Relaxed structures from a DFT study of interstitial N in ZnO (P63mc)

They can include metastable forms and reference structures, such as a clean host or a free molecule. Learned potentials proposed many of the starting structures, and made any amorphous part.

A periodic cell (NO70Zn70, atomic moments summing to 0.7 μB), relaxed in r2SCAN:
141
Lattice="9.7064 5.604 -5.2116 3.2355 11.208 5.2116 11.3242 -2.802 5.2116" pbc="T T T"
O 8.099 4.678 -3.199
O 11.316 4.665 -3.243
O 9.705 7.486 -3.236
Zn 6.464 3.712 -2.655
Zn 9.71 3.737 -2.586
Zn 11.307 6.531 -2.621
Zn 8.085 6.556 -2.61
O 6.46 3.726 -0.667
O 16.16 3.74 -0.652
O 14.556 6.53 -0.659
O 12.941 9.314 -0.652
O 1.603 0.929 -0.63
O 9.695 3.726 -0.615
O 12.934 3.723 -0.642
O 8.082 6.545 -0.639
O 11.318 6.528 -0.641
O 9.701 9.338 -0.635
O 11.415 12.073 -0.502
Zn 9.701 1.841 -0.038
Zn 3.232 1.855 -0.021
Zn 6.47 1.866 -0.029
Zn 12.94 1.851 -0.018
Zn 4.855 4.662 -0.02
Zn 8.065 4.674 -0.039
Zn 11.318 4.659 -0.024
Zn 14.547 4.671 -0.027
Zn 17.78 4.664 -0.023
Zn 6.471 7.469 0.009
Zn 9.701 7.467 -0.018
Zn 12.945 7.452 -0.023
Zn 16.168 7.466 -0.021
Zn 8.085 10.262 0.006
Zn 14.547 10.261 -0.022
Zn 11.33 10.2 0.053
Zn 12.995 13.089 0.051
O 9.696 1.84 1.937
O 6.459 1.86 1.948
O 8.062 4.674 1.937
O 14.564 4.668 1.95
O 9.705 13.073 1.888
O 4.83 -0.936 1.957
O 3.225 1.843 1.955
O 12.942 1.862 1.956
O 16.143 1.855 2.01
O 17.769 4.622 1.954
O 1.625 4.665 1.98
O 4.847 4.66 1.962
O 11.318 4.662 1.957
O 19.335 7.358 1.955
O 6.519 7.477 1.979
O 9.707 7.471 1.956
O 12.947 7.471 1.952
O 16.15 7.454 1.961
O 11.297 10.246 2.015
O 8.079 10.271 1.978
O 14.499 10.273 1.954
O 17.642 10.266 1.95
O 12.954 13.08 2.014
O 16.185 13.068 1.974
Zn 9.676 3.716 2.522
Zn 12.95 3.729 2.549
Zn 4.846 0.927 2.58
Zn 8.074 0.934 2.582
Zn 14.532 0.914 2.622
Zn 11.322 0.962 2.607
Zn 3.246 3.691 2.587
Zn 6.466 3.723 2.581
Zn 16.16 3.721 2.617
Zn 4.939 6.52 2.606
Zn 8.117 6.522 2.606
Zn 11.326 6.541 2.551
Zn 14.542 6.523 2.599
Zn 17.727 6.468 2.608
Zn 21.007 6.559 2.601
Zn 19.157 9.204 2.623
Zn 6.462 9.341 2.605
Zn 9.675 9.322 2.624
Zn 12.919 9.324 2.622
Zn 16.076 9.311 2.609
Zn 11.302 12.143 2.558
Zn 14.572 12.125 2.6
Zn 17.797 12.112 2.598
Zn 8.112 12.153 2.569
Zn 16.163 14.931 2.59
O 9.647 3.702 4.482
O 12.971 3.734 4.525
O 11.34 6.558 4.525
O 11.311 12.134 4.546
O 9.712 -1.848 4.578
O 8.069 0.922 4.555
O 14.545 0.929 4.597
O 11.322 0.954 4.583
O 6.45 3.723 4.553
O 16.184 3.733 4.586
O 4.877 6.53 4.579
O 8.107 6.526 4.583
O 14.556 6.533 4.577
O 17.782 6.529 4.585
O 3.225 9.33 4.581
O 6.461 9.331 4.581
O 9.696 9.325 4.599
O 12.943 9.343 4.591
O 16.165 9.329 4.586
O 19.383 9.321 4.573
O 8.086 12.138 4.555
O 14.563 12.127 4.572
O 17.795 12.131 4.574
O 21.022 12.241 4.704
Zn 11.316 4.658 5.038
Zn 21.056 10.279 5.061
Zn 11.326 -0.911 5.211
Zn 9.683 1.87 5.194
Zn 12.937 1.89 5.21
Zn 8.077 4.648 5.191
Zn 14.564 4.668 5.203
Zn 6.493 7.463 5.21
Zn 9.727 7.452 5.212
Zn 12.944 7.472 5.204
Zn 16.171 7.466 5.221
Zn 4.847 10.27 5.201
Zn 8.077 10.275 5.192
Zn 11.319 10.277 5.193
Zn 14.558 10.271 5.222
Zn 17.785 10.271 5.219
Zn 19.36 13.105 5.258
Zn 22.686 13.112 5.261
N 10.918 4.455 6.916
O 14.665 4.667 7.174
O 9.709 7.472 7.194
O 16.17 7.467 7.194
O 12.991 7.557 7.175
O 11.312 10.272 7.174
O 14.586 10.309 7.191
O 17.789 10.263 7.191
Zn 14.546 6.528 7.813
Zn 16.173 9.331 7.817
Zn 9.678 9.361 7.798
Zn 12.967 9.418 7.816
O 11.804 4.929 7.858
Zn 13.258 3.6 7.981
Zn 11.367 6.855 7.974

A periodic cell (NO36Zn36, atomic moments summing to 0.8 μB), relaxed in r2SCAN:
73
Lattice="9.7064 0 0 4.8532 8.406 0 0 0 10.4233" pbc="T T T"
Zn 3.266 1.914 0.016
Zn 6.509 1.893 0.007
Zn 9.741 1.924 0.013
Zn 4.894 4.703 0.021
Zn 8.126 4.7 0.005
Zn 11.37 4.752 0.052
N 13.38 7.693 1.776
O 12.626 6.548 1.862
O 9.704 1.85 1.98
O 3.268 1.92 1.987
O 6.488 1.867 1.984
O 11.206 4.513 2.007
O 4.927 4.656 1.996
O 8.087 4.684 1.985
O 6.607 7.532 1.964
O 9.712 7.501 1.981
Zn 1.644 0.99 2.594
Zn 4.855 0.961 2.611
Zn 6.505 3.711 2.623
Zn 3.238 3.81 2.582
Zn 5.094 6.506 2.607
Zn 8.125 6.532 2.619
Zn 8.07 0.938 2.657
Zn 9.612 3.649 2.659
Zn 10.979 6.303 2.805
O 1.643 0.974 4.577
O 4.863 0.967 4.587
O 8.09 0.965 4.625
O 3.249 3.782 4.57
O 6.502 3.763 4.594
O 9.701 3.754 4.626
O 4.893 6.569 4.566
O 8.118 6.558 4.592
O 11.302 6.543 4.693
Zn 3.256 1.921 5.213
Zn 6.471 1.905 5.231
Zn 9.73 1.881 5.223
Zn 4.876 4.69 5.196
Zn 6.509 7.522 5.208
Zn 12.967 7.484 5.192
Zn 11.337 4.642 5.265
Zn 8.101 4.701 5.259
Zn 9.694 7.536 5.269
O 3.25 1.906 7.19
O 6.468 1.901 7.195
O 9.733 1.898 7.19
O 4.87 4.674 7.165
O 8.101 4.697 7.223
O 11.34 4.681 7.221
O 6.517 7.516 7.173
O 9.719 7.512 7.224
O 12.981 7.494 7.177
Zn 4.909 6.543 7.748
Zn 1.635 0.97 7.83
Zn 4.857 0.973 7.84
Zn 8.097 0.975 7.762
Zn 3.256 3.766 7.847
Zn 6.48 3.761 7.838
Zn 9.716 3.754 7.845
Zn 8.106 6.563 7.842
Zn 11.344 6.559 7.788
O 8.125 1.02 9.731
O 4.984 6.524 9.709
O 1.649 0.977 9.801
O 4.881 0.97 9.811
O 3.267 3.786 9.818
O 6.508 3.76 9.806
O 9.755 3.79 9.808
O 8.161 6.57 9.808
O 11.406 6.595 9.755
Zn 13.095 7.538 10.196
Zn 6.537 7.511 10.416
Zn 9.793 7.501 10.421

A periodic cell (NO36Zn36, charge +1, net moment 2 μB), relaxed in HSE06:
73
Lattice="9.7064 0 0 4.8532 8.406 0 0 0 10.4233" pbc="T T T"
O 12.502 7.239 1.528
O 11.34 4.644 1.948
O 9.688 7.493 1.948
O 3.278 1.889 1.965
O 6.51 1.875 1.97
O 9.768 1.912 1.954
O 4.882 4.693 1.968
O 8.107 4.676 1.972
O 6.54 7.497 1.955
N 13.367 7.714 2.276
Zn 4.878 0.949 2.59
Zn 1.666 0.957 2.587
Zn 3.264 3.744 2.59
Zn 6.488 3.742 2.586
Zn 9.725 3.749 2.588
Zn 8.11 6.541 2.59
Zn 11.026 6.365 2.717
Zn 8.148 1.276 2.765
Zn 5.176 6.412 2.761
O 1.657 0.953 4.562
O 4.889 0.956 4.56
O 3.275 3.752 4.56
O 6.505 3.753 4.558
O 9.738 3.761 4.56
O 8.128 6.548 4.561
O 11.359 6.556 4.595
O 8.126 0.994 4.673
O 4.925 6.536 4.671
Zn 3.273 1.887 5.202
Zn 6.465 1.908 5.238
Zn 9.791 1.913 5.238
Zn 4.887 4.642 5.238
Zn 8.119 4.684 5.21
Zn 11.368 4.654 5.205
Zn 6.552 7.518 5.237
Zn 9.716 7.514 5.205
Zn 12.993 7.499 5.205
O 3.264 1.881 7.175
O 6.475 1.893 7.195
O 9.757 1.888 7.193
O 11.348 4.645 7.159
O 4.88 4.655 7.195
O 8.11 4.679 7.181
O 6.516 7.5 7.192
O 9.699 7.5 7.159
O 12.963 7.48 7.205
Zn 8.115 0.992 7.733
Zn 4.919 6.526 7.735
Zn 11.292 6.515 7.69
Zn 4.868 0.948 7.821
Zn 1.66 0.954 7.827
Zn 3.258 3.736 7.82
Zn 6.502 3.75 7.839
Zn 9.723 3.752 7.819
Zn 8.113 6.54 7.819
O 8.116 0.965 9.732
O 4.893 6.542 9.734
O 11.268 6.503 9.662
O 1.649 0.949 9.799
O 4.885 0.942 9.795
O 6.49 3.744 9.811
O 9.718 3.739 9.788
O 3.26 3.754 9.794
O 8.098 6.541 9.788
Zn 12.923 7.46 9.889
Zn 3.269 1.884 10.413
Zn 6.504 1.871 10.401
Zn 9.732 1.872 10.394
Zn 4.874 4.692 10.4
Zn 8.111 4.68 10.41
Zn 11.338 4.675 10.381
Zn 6.489 7.487 10.395
Zn 9.719 7.476 10.382

A periodic cell (NO36Zn36, net moment 1 μB), relaxed in HSE06:
73
Lattice="9.7064 0 0 4.8532 8.406 0 0 0 10.4233" pbc="T T T"
Zn 3.271 1.886 0.002
O 12.418 7.178 1.438
O 3.275 1.888 1.973
O 6.5 1.894 1.972
O 9.767 1.919 1.96
O 11.319 4.615 1.96
O 4.893 4.676 1.971
O 8.105 4.675 1.975
O 6.546 7.495 1.962
O 9.656 7.489 1.96
N 13.316 7.688 2.31
Zn 4.885 0.944 2.581
Zn 1.651 0.951 2.585
Zn 6.491 3.744 2.605
Zn 9.707 3.737 2.608
Zn 3.263 3.753 2.582
Zn 8.09 6.532 2.608
Zn 8.13 1.133 2.712
Zn 11.101 6.407 2.662
Zn 5.044 6.468 2.707
O 1.667 0.96 4.572
O 4.895 0.964 4.561
O 3.285 3.753 4.561
O 6.514 3.759 4.58
O 9.741 3.769 4.579
O 8.135 6.547 4.579
O 11.363 6.558 4.58
O 8.133 1.019 4.695
O 4.949 6.531 4.691
Zn 13.012 7.511 5.146
Zn 3.282 1.892 5.2
Zn 6.481 1.907 5.232
Zn 9.789 1.915 5.23
Zn 4.894 4.656 5.231
Zn 8.125 4.688 5.222
Zn 11.378 4.668 5.18
Zn 6.552 7.516 5.23
Zn 9.732 7.516 5.18
O 11.357 4.645 7.138
O 9.705 7.506 7.139
O 3.27 1.885 7.18
O 6.48 1.895 7.198
O 9.766 1.894 7.195
O 4.885 4.658 7.197
O 8.117 4.683 7.195
O 6.525 7.504 7.194
O 12.968 7.483 7.163
Zn 8.124 0.975 7.731
Zn 4.909 6.541 7.731
Zn 11.312 6.527 7.666
Zn 4.877 0.944 7.828
Zn 1.662 0.955 7.836
Zn 3.26 3.745 7.827
Zn 6.505 3.751 7.847
Zn 9.739 3.757 7.829
Zn 8.125 6.55 7.828
O 11.246 6.491 9.616
O 8.119 0.966 9.719
O 4.897 6.544 9.719
O 4.886 0.941 9.801
O 1.653 0.951 9.806
O 6.495 3.746 9.815
O 9.722 3.738 9.793
O 3.26 3.757 9.8
O 8.1 6.546 9.792
Zn 12.91 7.45 9.992
Zn 6.515 1.867 10.414
Zn 9.727 1.87 10.412
Zn 4.878 4.703 10.413
Zn 8.117 4.684 10.416
Zn 11.341 4.695 10.404
Zn 6.485 7.485 10.413
Zn 9.738 7.47 10.405

A periodic cell (NO36Zn36, charge -3), relaxed in HSE06:
73
Lattice="9.7064 0 0 4.8532 8.406 0 0 0 10.4233" pbc="T T T"
Zn 6.229 7.599 0.092
N 9.386 0.075 0.975
O 6.52 1.865 1.933
O 11.323 4.669 1.946
O 3.259 1.883 1.969
O 4.862 4.731 1.96
O 8.122 4.655 1.971
O 9.736 7.46 1.97
O 6.688 7.407 2.08
Zn 8.241 0.842 2.435
Zn 4.894 0.928 2.547
Zn 6.478 3.748 2.542
Zn 4.849 6.748 2.458
Zn 1.592 0.877 2.559
Zn 3.247 3.768 2.575
Zn 9.722 3.862 2.737
Zn 8.188 6.481 2.69
O 9.791 2.014 2.805
Zn 11.186 6.439 2.764
O 12.783 7.353 2.883
O 4.862 0.913 4.526
O 6.494 3.764 4.519
O 1.758 0.891 4.626
O 3.23 3.757 4.565
O 4.972 6.503 4.586
O 9.706 3.881 4.742
O 8.141 6.508 4.652
O 8.069 0.969 4.795
O 11.171 6.45 4.776
Zn 9.766 1.897 4.928
Zn 12.928 7.422 4.929
Zn 6.453 1.899 5.104
Zn 4.874 4.68 5.144
Zn 3.292 1.889 5.182
Zn 6.514 7.462 5.171
Zn 8.059 4.674 5.313
Zn 9.678 7.511 5.317
Zn 11.355 4.64 5.368
O 9.774 1.895 7.032
O 12.931 7.397 7.022
O 6.367 1.929 7.072
O 4.859 4.612 7.119
O 6.508 7.457 7.149
O 3.295 1.893 7.153
O 11.332 4.646 7.341
O 8.079 4.668 7.292
O 9.686 7.482 7.295
Zn 8.081 0.937 7.373
Zn 4.851 6.521 7.643
Zn 1.638 0.943 7.679
Zn 6.45 3.71 7.849
Zn 9.691 3.652 7.844
Zn 11.363 6.567 7.808
Zn 4.878 0.959 7.86
Zn 3.277 3.722 7.853
Zn 8.047 6.551 7.922
O 7.914 1.034 9.301
O 1.74 0.972 9.61
O 4.888 6.402 9.56
O 4.865 0.928 9.827
O 9.702 3.626 9.848
O 3.247 3.732 9.82
O 6.476 3.731 9.817
O 11.37 6.557 9.813
O 8.05 6.55 9.871
Zn 13.022 7.594 10.214
Zn 9.621 1.651 10.277
Zn 6.545 1.831 10.37
Zn 3.233 1.856 10.419
Zn 4.865 4.695 10.413
Zn 8.101 4.669 10.419
Zn 11.312 4.657 10.394
Zn 9.697 7.455 10.421

A periodic cell (NO36Zn36, charge -1), relaxed in HSE06:
73
Lattice="9.7064 0 0 4.8532 8.406 0 0 0 10.4233" pbc="T T T"
Zn 6.523 1.913 0.008
Zn 9.738 1.95 0.013
Zn 3.265 1.964 0.033
Zn 8.145 4.713 0.011
Zn 4.905 4.774 0.041
Zn 6.516 7.534 0.005
Zn 9.786 7.531 0.007
Zn 11.411 4.85 0.124
O 12.568 6.243 1.788
N 13.342 7.503 1.767
O 6.494 1.839 1.988
O 9.659 1.772 1.974
O 3.272 1.97 1.999
O 11.117 4.39 2.028
O 5.001 4.661 2.005
O 8.085 4.672 1.994
O 9.707 7.497 1.991
O 6.659 7.559 1.966
Zn 8.042 0.759 2.59
Zn 1.652 1.013 2.582
Zn 4.839 0.966 2.601
Zn 6.516 3.678 2.638
Zn 3.245 3.933 2.559
Zn 8.125 6.523 2.627
Zn 5.075 6.562 2.61
Zn 9.548 3.558 2.681
Zn 10.984 6.26 2.763
O 8.083 0.934 4.597
O 1.645 0.98 4.581
O 4.854 0.967 4.59
O 6.507 3.739 4.616
O 9.679 3.727 4.648
O 3.253 3.797 4.57
O 4.927 6.55 4.605
O 8.121 6.548 4.608
O 11.286 6.531 4.669
Zn 12.97 7.448 5.136
Zn 9.708 1.847 5.217
Zn 3.251 1.94 5.2
Zn 6.482 1.875 5.217
Zn 11.323 4.633 5.238
Zn 4.882 4.679 5.198
Zn 6.521 7.528 5.207
Zn 8.094 4.695 5.268
Zn 9.699 7.531 5.254
O 12.981 7.502 7.131
O 3.259 1.937 7.19
O 6.475 1.91 7.188
O 9.748 1.914 7.185
O 4.882 4.683 7.172
O 8.112 4.711 7.235
O 11.348 4.695 7.197
O 6.536 7.536 7.178
O 9.718 7.535 7.212
Zn 8.111 0.971 7.746
Zn 4.906 6.568 7.735
Zn 1.651 0.99 7.839
Zn 11.354 6.577 7.776
Zn 4.861 0.993 7.851
Zn 3.26 3.798 7.873
Zn 6.488 3.768 7.854
Zn 9.739 3.771 7.869
Zn 8.119 6.579 7.863
O 8.13 1.069 9.691
O 4.981 6.57 9.676
O 11.38 6.653 9.718
O 1.66 1.007 9.808
O 4.877 1.006 9.822
O 3.28 3.832 9.839
O 6.513 3.786 9.819
O 9.781 3.822 9.822
O 8.153 6.59 9.825
Zn 13.07 7.587 10.282

A periodic cell (NO36Zn36, charge +3), relaxed in HSE06:
73
Lattice="9.7064 0 0 4.8532 8.406 0 0 0 10.4233" pbc="T T T"
Zn 11.312 4.664 0.005
Zn 9.715 7.451 0.011
Zn 3.333 1.955 0.133
Zn 6.453 7.218 0.117
N 10.251 1.065 1.006
O 10.2 2.176 1.468
O 6.514 1.844 1.956
O 4.869 4.629 1.96
O 8.13 4.599 1.958
O 11.369 4.659 1.981
O 9.739 7.448 1.984
O 12.992 7.445 1.976
O 3.261 1.814 2.07
O 6.55 7.37 2.072
Zn 4.92 0.893 2.62
Zn 3.268 3.725 2.636
Zn 6.478 3.719 2.592
Zn 8.19 6.442 2.634
Zn 4.869 6.47 2.634
Zn 11.359 6.516 2.583
Zn 7.831 0.736 2.741
Zn 9.755 3.984 2.735
Zn 2.063 0.614 2.955
O 11.325 6.536 4.548
O 4.85 0.904 4.582
O 8.092 0.916 4.623
O 3.255 3.716 4.59
O 6.471 3.718 4.554
O 9.719 3.716 4.631
O 4.865 6.499 4.59
O 8.114 6.527 4.593
O 1.624 0.898 4.784
Zn 6.43 1.886 5.207
Zn 9.67 1.871 5.219
Zn 4.868 4.64 5.237
Zn 8.046 4.663 5.198
Zn 11.387 4.693 5.191
Zn 12.954 7.392 5.2
Zn 9.732 7.452 5.244
Zn 3.322 1.906 5.265
Zn 6.474 7.33 5.272
O 11.379 4.693 7.142
O 3.202 1.867 7.242
O 6.374 1.875 7.165
O 4.84 4.645 7.204
O 8.01 4.704 7.154
O 6.439 7.444 7.249
O 12.938 7.386 7.154
O 9.699 7.457 7.214
O 9.629 1.887 7.338
Zn 1.588 0.912 7.414
Zn 7.872 0.794 7.641
Zn 9.703 3.957 7.615
Zn 3.232 3.741 7.844
Zn 6.444 3.725 7.828
Zn 4.825 6.487 7.848
Zn 8.084 6.544 7.845
Zn 4.803 0.902 7.855
Zn 11.31 6.524 7.85
Zn 9.311 2.095 9.406
O 9.691 3.889 9.627
O 7.945 0.864 9.662
O 4.765 0.918 9.829
O 3.203 3.706 9.817
O 6.474 3.708 9.804
O 4.836 6.51 9.82
O 11.323 6.529 9.814
O 8.077 6.552 9.817
O 1.302 0.978 10.365
Zn 6.411 1.845 10.403
Zn 4.838 4.633 10.415
Zn 8.072 4.675 10.409
Zn 12.937 7.455 10.42

A periodic cell (NO36Zn36, charge -2, net moment 1 μB), relaxed in HSE06:
73
Lattice="9.7064 0 0 4.8532 8.406 0 0 0 10.4233" pbc="T T T"
Zn 3.204 1.848 0.015
Zn 9.597 1.672 0.116
Zn 6.238 7.477 0.118
N 14.034 8.106 1.078
O 6.547 1.873 1.946
O 4.901 4.727 1.946
O 3.318 1.913 1.983
O 8.129 4.689 1.977
O 11.368 4.71 1.951
O 9.766 7.485 1.953
O 9.849 2.055 2.087
O 6.704 7.494 2.089
Zn 8.229 0.884 2.508
Zn 4.892 6.676 2.513
Zn 4.925 0.942 2.573
Zn 1.665 0.958 2.577
Zn 3.281 3.792 2.571
Zn 6.505 3.75 2.555
Zn 9.75 3.837 2.663
Zn 8.201 6.519 2.664
Zn 11.215 6.472 2.748
O 12.82 7.385 2.938
O 6.515 3.757 4.532
O 4.877 0.938 4.561
O 1.692 0.974 4.577
O 8.144 1.055 4.609
O 3.253 3.752 4.56
O 9.729 3.788 4.632
O 4.992 6.52 4.618
O 8.148 6.527 4.632
O 11.197 6.463 4.766
Zn 12.953 7.473 4.962
Zn 6.502 1.894 5.138
Zn 4.895 4.677 5.139
Zn 3.288 1.897 5.211
Zn 9.774 1.901 5.156
Zn 6.539 7.512 5.16
Zn 11.357 4.629 5.3
Zn 8.103 4.676 5.258
Zn 9.689 7.518 5.301
O 12.921 7.456 7.023
O 6.416 1.895 7.11
O 9.754 1.882 7.137
O 4.853 4.601 7.111
O 6.509 7.503 7.14
O 3.242 1.869 7.19
O 8.089 4.668 7.237
O 11.319 4.626 7.269
O 9.667 7.485 7.27
Zn 8.084 0.939 7.584
Zn 4.859 6.524 7.583
Zn 11.332 6.54 7.724
Zn 1.614 0.93 7.837
Zn 4.861 0.956 7.842
Zn 3.261 3.727 7.842
Zn 6.458 3.724 7.828
Zn 9.686 3.684 7.89
Zn 8.036 6.542 7.893
O 7.996 1.03 9.499
O 4.886 6.405 9.499
O 11.287 6.517 9.728
O 1.611 0.93 9.792
O 4.834 0.931 9.811
O 3.224 3.718 9.811
O 6.461 3.728 9.796
O 9.68 3.664 9.85
O 8.011 6.551 9.853
Zn 12.915 7.455 10.155
Zn 6.495 1.845 10.388
Zn 11.289 4.641 10.403
Zn 4.847 4.698 10.388
Zn 8.084 4.667 10.422
Zn 9.664 7.454 10.403

A periodic cell (NO36Zn36, charge +1, net moment 2 μB), relaxed in DD-RSH-CAM:
73
Lattice="9.7064 0 0 4.8532 8.406 0 0 0 10.4233" pbc="T T T"
O 12.506 7.241 1.518
O 3.27 1.885 1.965
O 6.505 1.879 1.972
O 9.76 1.914 1.96
O 11.34 4.648 1.953
O 4.883 4.688 1.971
O 8.107 4.677 1.975
O 6.539 7.489 1.961
O 9.693 7.492 1.953
N 13.359 7.707 2.262
Zn 4.873 0.95 2.589
Zn 1.658 0.953 2.587
Zn 3.262 3.74 2.59
Zn 6.488 3.742 2.582
Zn 9.731 3.753 2.584
Zn 8.117 6.545 2.586
Zn 11.045 6.376 2.712
Zn 8.14 1.29 2.769
Zn 5.188 6.398 2.768
O 1.655 0.952 4.564
O 4.887 0.955 4.562
O 3.274 3.751 4.562
O 6.504 3.752 4.556
O 9.738 3.759 4.558
O 8.126 6.549 4.56
O 11.357 6.554 4.596
O 8.125 0.993 4.673
O 4.925 6.535 4.673
Zn 3.271 1.885 5.2
Zn 6.465 1.906 5.238
Zn 9.788 1.911 5.238
Zn 4.886 4.641 5.238
Zn 8.119 4.684 5.206
Zn 11.366 4.654 5.206
Zn 6.55 7.516 5.238
Zn 9.715 7.512 5.206
Zn 12.991 7.497 5.212
O 3.264 1.881 7.176
O 6.475 1.893 7.194
O 9.756 1.889 7.193
O 11.348 4.647 7.16
O 4.88 4.655 7.195
O 8.111 4.68 7.18
O 6.516 7.499 7.193
O 9.701 7.499 7.16
O 12.967 7.482 7.216
Zn 8.114 0.995 7.735
Zn 4.922 6.524 7.736
Zn 11.292 6.516 7.694
Zn 4.868 0.948 7.818
Zn 1.659 0.955 7.825
Zn 3.258 3.736 7.818
Zn 6.503 3.75 7.834
Zn 9.724 3.752 7.817
Zn 8.114 6.541 7.817
O 8.116 0.967 9.729
O 4.895 6.54 9.731
O 11.273 6.505 9.66
O 1.645 0.947 9.799
O 4.883 0.942 9.796
O 6.492 3.745 9.808
O 9.721 3.741 9.788
O 3.259 3.754 9.795
O 8.101 6.543 9.789
Zn 12.927 7.462 9.882
Zn 3.267 1.883 10.412
Zn 6.502 1.872 10.399
Zn 9.731 1.875 10.395
Zn 4.874 4.69 10.399
Zn 8.111 4.68 10.409
Zn 11.339 4.678 10.383
Zn 6.491 7.486 10.396
Zn 9.722 7.476 10.382

A periodic cell (NO36Zn36, net moment 1 μB), relaxed in DD-RSH-CAM:
73
Lattice="9.7064 0 0 4.8532 8.406 0 0 0 10.4233" pbc="T T T"
Zn 3.27 1.885 0.002
O 12.427 7.183 1.443
O 3.271 1.886 1.973
O 6.495 1.897 1.972
O 9.763 1.918 1.961
O 11.317 4.62 1.963
O 4.892 4.67 1.971
O 8.106 4.676 1.98
O 6.543 7.492 1.962
O 9.66 7.486 1.964
N 13.319 7.689 2.314
Zn 1.649 0.95 2.585
Zn 4.881 0.944 2.581
Zn 6.49 3.745 2.602
Zn 9.712 3.736 2.602
Zn 3.26 3.75 2.582
Zn 8.092 6.537 2.603
Zn 8.126 1.149 2.715
Zn 11.113 6.414 2.657
Zn 5.057 6.457 2.711
O 1.665 0.958 4.576
O 4.894 0.963 4.563
O 3.284 3.753 4.564
O 6.514 3.758 4.579
O 9.74 3.767 4.575
O 8.133 6.548 4.576
O 11.36 6.556 4.583
O 8.131 1.014 4.695
O 4.944 6.531 4.692
Zn 3.281 1.891 5.199
Zn 6.481 1.906 5.229
Zn 9.784 1.912 5.228
Zn 4.894 4.657 5.228
Zn 8.125 4.688 5.218
Zn 11.375 4.665 5.179
Zn 6.548 7.513 5.228
Zn 9.729 7.514 5.18
Zn 13.008 7.508 5.158
O 11.356 4.649 7.137
O 9.708 7.505 7.138
O 3.27 1.885 7.181
O 6.481 1.896 7.195
O 9.765 1.896 7.192
O 4.887 4.658 7.194
O 8.118 4.683 7.193
O 6.526 7.503 7.192
O 12.967 7.483 7.177
Zn 8.124 0.978 7.731
Zn 4.912 6.54 7.732
Zn 11.311 6.526 7.676
Zn 4.878 0.945 7.824
Zn 1.66 0.954 7.834
Zn 3.261 3.747 7.824
Zn 6.505 3.751 7.845
Zn 9.74 3.757 7.827
Zn 8.127 6.551 7.827
O 11.253 6.494 9.622
O 8.118 0.966 9.717
O 4.898 6.543 9.718
O 4.885 0.94 9.799
O 1.653 0.951 9.805
O 6.496 3.747 9.814
O 9.722 3.74 9.792
O 3.259 3.756 9.799
O 8.101 6.545 9.792
Zn 12.913 7.452 10.002
Zn 6.513 1.868 10.411
Zn 9.727 1.872 10.408
Zn 4.877 4.701 10.41
Zn 8.117 4.684 10.417
Zn 11.34 4.695 10.404
Zn 6.487 7.484 10.41
Zn 9.738 7.469 10.405

A periodic cell (NO36Zn36, charge -1), relaxed in DD-RSH-CAM:
73
Lattice="9.7064 0 0 4.8532 8.406 0 0 0 10.4233" pbc="T T T"
Zn 3.254 1.943 0.034
Zn 6.514 1.907 0.01
Zn 9.725 1.923 0.012
Zn 8.133 4.705 0.015
Zn 4.891 4.757 0.043
Zn 6.494 7.519 0.015
Zn 9.765 7.52 0.007
Zn 11.393 4.818 0.106
O 12.62 6.32 1.775
N 13.358 7.583 1.771
O 9.677 1.804 1.983
O 6.485 1.86 1.99
O 3.268 1.951 2.002
O 11.156 4.435 2.027
O 4.988 4.657 2.01
O 8.096 4.672 1.999
O 6.653 7.54 1.974
O 9.71 7.501 1.994
Zn 8.058 0.831 2.607
Zn 1.648 0.99 2.583
Zn 4.849 0.97 2.601
Zn 6.518 3.698 2.632
Zn 3.253 3.9 2.564
Zn 8.133 6.526 2.622
Zn 5.047 6.56 2.611
Zn 9.588 3.599 2.667
Zn 11.04 6.314 2.737
O 8.091 0.95 4.618
O 1.647 0.973 4.581
O 4.859 0.964 4.592
O 6.508 3.746 4.614
O 9.694 3.734 4.643
O 3.255 3.786 4.574
O 4.92 6.547 4.611
O 8.124 6.546 4.606
O 11.296 6.536 4.658
Zn 12.972 7.465 5.149
Zn 3.253 1.925 5.203
Zn 6.481 1.883 5.218
Zn 9.722 1.861 5.221
Zn 11.332 4.648 5.237
Zn 4.883 4.679 5.203
Zn 6.519 7.516 5.205
Zn 9.703 7.522 5.25
Zn 8.102 4.692 5.262
O 12.977 7.501 7.141
O 3.26 1.926 7.195
O 6.472 1.909 7.189
O 9.751 1.91 7.191
O 4.879 4.679 7.178
O 8.114 4.705 7.233
O 11.351 4.692 7.202
O 6.526 7.527 7.176
O 9.716 7.526 7.211
Zn 8.112 0.976 7.747
Zn 4.902 6.564 7.741
Zn 1.652 0.978 7.833
Zn 4.865 0.984 7.843
Zn 6.49 3.767 7.848
Zn 11.351 6.576 7.776
Zn 3.261 3.787 7.863
Zn 9.741 3.769 7.863
Zn 8.113 6.575 7.853
O 8.116 1.061 9.689
O 4.958 6.553 9.683
O 11.357 6.628 9.721
O 1.651 0.989 9.806
O 4.87 0.993 9.818
O 3.267 3.814 9.836
O 6.501 3.781 9.815
O 9.766 3.805 9.822
O 8.136 6.58 9.818
Zn 13.047 7.566 10.282
